Relaxed structures: Ga3Al2P4Sb

Biaxial strain was applied to Ga3Al2P4Sb in the (11-20) plane. Positive strain is tensile. Indices refer to the conventional cell of the ordered crystal (R3m). The atoms and the rest of the lattice relaxed, so that the only stress is the imposed one.

Ga3Al2P4Sb (R3m), relaxed in r2SCAN (VASP):
{"group": "R3m", "cell": {"a": 3.955, "c": 48.522}, "sites": [["Al", "3a", 0, 0, 0.6023], ["Al", "3a", 0, 0, 0], ["Ga", "3a", 0, 0, 0.2053], ["Ga", "3a", 0, 0, 0.3976], ["Ga", "3a", 0, 0, 0.7952], ["P", "3a", 0, 0, 0.0488], ["P", "3a", 0, 0, 0.2537], ["P", "3a", 0, 0, 0.4464], ["P", "3a", 0, 0, 0.6512], ["Sb", "3a", 0, 0, 0.8496]]}

Ga3Al2P4Sb (R3m), relaxed in PBEsol (VASP):
{"group": "R3m", "cell": {"a": 3.949, "c": 48.403}, "sites": [["Al", "3a", 0, 0, 0.3977], ["Al", "3a", 0, 0, 0.9999], ["Ga", "3a", 0, 0, 0.2052], ["Ga", "3a", 0, 0, 0.6023], ["Ga", "3a", 0, 0, 0.7947], ["P", "3a", 0, 0, 0.3486], ["P", "3a", 0, 0, 0.5535], ["P", "3a", 0, 0, 0.7463], ["P", "3a", 0, 0, 0.951], ["Sb", "3a", 0, 0, 0.1507]]}

Ga3Al2P4Sb (R3m), relaxed in LAK (VASP):
{"group": "R3m", "cell": {"a": 3.996, "c": 49.059}, "sites": [["Al", "3a", 0, 0, 0.0002], ["Al", "3a", 0, 0, 0.3973], ["Ga", "3a", 0, 0, 0.205], ["Ga", "3a", 0, 0, 0.6029], ["Ga", "3a", 0, 0, 0.7942], ["P", "3a", 0, 0, 0.3488], ["P", "3a", 0, 0, 0.554], ["P", "3a", 0, 0, 0.7456], ["P", "3a", 0, 0, 0.9518], ["Sb", "3a", 0, 0, 0.1502]]}

Ga3Al2P4Sb (R3m), -0.75% biaxial strain in the (11-20) plane, relaxed in r2SCAN (VASP):
{"group": "Cm", "cell": {"a": 6.799, "b": 3.972, "c": 16.213, "beta": 98.04}, "sites": [["Al", "2a", 0.3979, 0, 0.1934], ["Al", "2a", 0.4998, 0.5, 0.0002], ["Ga", "2a", 0.1022, 0.5, 0.8071], ["Ga", "2a", 0.2031, 0, 0.6147], ["Ga", "2a", 0.2941, 0.5, 0.3844], ["P", "2a", 0.0527, 0.5, 0.6606], ["P", "2a", 0.2474, 0.5, 0.2387], ["P", "2a", 0.3495, 0, 0.0461], ["P", "2a", 0.4518, 0.5, 0.8534], ["Sb", "2a", 0.1513, 0, 0.4514]]}

Ga3Al2P4Sb (R3m), -0.75% biaxial strain in the (11-20) plane, relaxed in PBEsol (VASP):
{"group": "Cm", "cell": {"a": 6.788, "b": 3.971, "c": 16.172, "beta": 98.04}, "sites": [["Al", "2a", 0.3977, 0, 0.1931], ["Al", "2a", 0.4995, 0.5, 0.9998], ["Ga", "2a", 0.1019, 0.5, 0.8073], ["Ga", "2a", 0.2037, 0, 0.6161], ["Ga", "2a", 0.2935, 0.5, 0.3841], ["P", "2a", 0.0528, 0.5, 0.6605], ["P", "2a", 0.2475, 0.5, 0.2385], ["P", "2a", 0.3494, 0, 0.0456], ["P", "2a", 0.4515, 0.5, 0.8527], ["Sb", "2a", 0.1525, 0, 0.4523]]}

Ga3Al2P4Sb (R3m), -1.5% biaxial strain in the (11-20) plane, relaxed in r2SCAN (VASP):
{"group": "Cm", "cell": {"a": 6.747, "b": 3.99, "c": 16.09, "beta": 98.04}, "sites": [["Al", "2a", 0.398, 0, 0.1935], ["Al", "2a", 0.4994, 0.5, 0.0004], ["Ga", "2a", 0.1016, 0.5, 0.8074], ["Ga", "2a", 0.2024, 0, 0.615], ["Ga", "2a", 0.2931, 0.5, 0.3845], ["P", "2a", 0.0528, 0.5, 0.6604], ["P", "2a", 0.2486, 0.5, 0.2384], ["P", "2a", 0.3501, 0, 0.0458], ["P", "2a", 0.4521, 0.5, 0.8532], ["Sb", "2a", 0.1519, 0, 0.4515]]}

Ga3Al2P4Sb (R3m), -1.5% biaxial strain in the (11-20) plane, relaxed in PBEsol (VASP):
{"group": "Cm", "cell": {"a": 6.737, "b": 3.989, "c": 16.05, "beta": 98.04}, "sites": [["Al", "2a", 0.3975, 0, 0.1931], ["Al", "2a", 0.4993, 0.5, 0.0003], ["Ga", "2a", 0.1015, 0.5, 0.8079], ["Ga", "2a", 0.203, 0, 0.6161], ["Ga", "2a", 0.2917, 0.5, 0.3839], ["P", "2a", 0.0533, 0.5, 0.6606], ["P", "2a", 0.2486, 0.5, 0.238], ["P", "2a", 0.3504, 0, 0.0452], ["P", "2a", 0.4522, 0.5, 0.8527], ["Sb", "2a", 0.1525, 0, 0.4521]]}

Ga3Al2P4Sb (R3m), -2.25% biaxial strain in the (11-20) plane, relaxed in r2SCAN (VASP):
{"group": "Cm", "cell": {"a": 6.696, "b": 4.011, "c": 15.968, "beta": 98.04}, "sites": [["Al", "2a", 0.3985, 0, 0.1934], ["Al", "2a", 0.4991, 0.5, 0.0006], ["Ga", "2a", 0.1003, 0.5, 0.8079], ["Ga", "2a", 0.2006, 0, 0.6156], ["Ga", "2a", 0.2927, 0.5, 0.3844], ["P", "2a", 0.052, 0.5, 0.6604], ["P", "2a", 0.2502, 0.5, 0.2379], ["P", "2a", 0.351, 0, 0.0454], ["P", "2a", 0.4519, 0.5, 0.853], ["Sb", "2a", 0.1537, 0, 0.4515]]}

Ga3Al2P4Sb (R3m), -2.25% biaxial strain in the (11-20) plane, relaxed in PBEsol (VASP):
{"group": "Cm", "cell": {"a": 6.686, "b": 4.009, "c": 15.928, "beta": 98.04}, "sites": [["Al", "2a", 0.3978, 0, 0.1932], ["Al", "2a", 0.499, 0.5, 0.0007], ["Ga", "2a", 0.1008, 0.5, 0.8083], ["Ga", "2a", 0.2014, 0, 0.6163], ["Ga", "2a", 0.2906, 0.5, 0.3839], ["P", "2a", 0.053, 0.5, 0.6605], ["P", "2a", 0.2502, 0.5, 0.2375], ["P", "2a", 0.3514, 0, 0.0449], ["P", "2a", 0.4526, 0.5, 0.8526], ["Sb", "2a", 0.1532, 0, 0.452]]}

Ga3Al2P4Sb (R3m), -2.25% biaxial strain in the (11-20) plane, relaxed in LAK (VASP):
{"group": "Cm", "cell": {"a": 6.763, "b": 4.048, "c": 16.144, "beta": 98.03}, "sites": [["Al", "2a", 0.3969, 0, 0.1924], ["Al", "2a", 0.4975, 0.5, 0.0012], ["Ga", "2a", 0.0973, 0.5, 0.8092], ["Ga", "2a", 0.2037, 0, 0.6155], ["Ga", "2a", 0.2969, 0.5, 0.383], ["P", "2a", 0.0545, 0.5, 0.6613], ["P", "2a", 0.2482, 0.5, 0.2364], ["P", "2a", 0.3489, 0, 0.0455], ["P", "2a", 0.4489, 0.5, 0.8548], ["Sb", "2a", 0.1572, 0, 0.4507]]}

Ga3Al2P4Sb (R3m), -2.25% biaxial strain in the (11-20) plane, other dimensions held, relaxed in r2SCAN (VASP):
{"group": "Cm", "cell": {"a": 6.696, "b": 3.955, "c": 15.968, "beta": 98.04}, "sites": [["Al", "2a", 0.3979, 0, 0.1934], ["Al", "2a", 0.4994, 0.5, 0.0003], ["Ga", "2a", 0.1016, 0.5, 0.8075], ["Ga", "2a", 0.2031, 0, 0.6153], ["Ga", "2a", 0.2925, 0.5, 0.3843], ["P", "2a", 0.0534, 0.5, 0.6604], ["P", "2a", 0.2484, 0.5, 0.2381], ["P", "2a", 0.3501, 0, 0.0456], ["P", "2a", 0.4521, 0.5, 0.8531], ["Sb", "2a", 0.1515, 0, 0.4518]]}

Ga3Al2P4Sb (R3m), -2.25% biaxial strain in the (11-20) plane, other dimensions held, relaxed in PBEsol (VASP):
{"group": "Cm", "cell": {"a": 6.686, "b": 3.949, "c": 15.928, "beta": 98.04}, "sites": [["Al", "2a", 0.3977, 0, 0.193], ["Al", "2a", 0.4995, 0.5, 0.0004], ["Ga", "2a", 0.1016, 0.5, 0.8081], ["Ga", "2a", 0.203, 0, 0.6162], ["Ga", "2a", 0.2913, 0.5, 0.3836], ["P", "2a", 0.0534, 0.5, 0.6607], ["P", "2a", 0.2487, 0.5, 0.2377], ["P", "2a", 0.3505, 0, 0.0451], ["P", "2a", 0.4522, 0.5, 0.8527], ["Sb", "2a", 0.1521, 0, 0.4525]]}
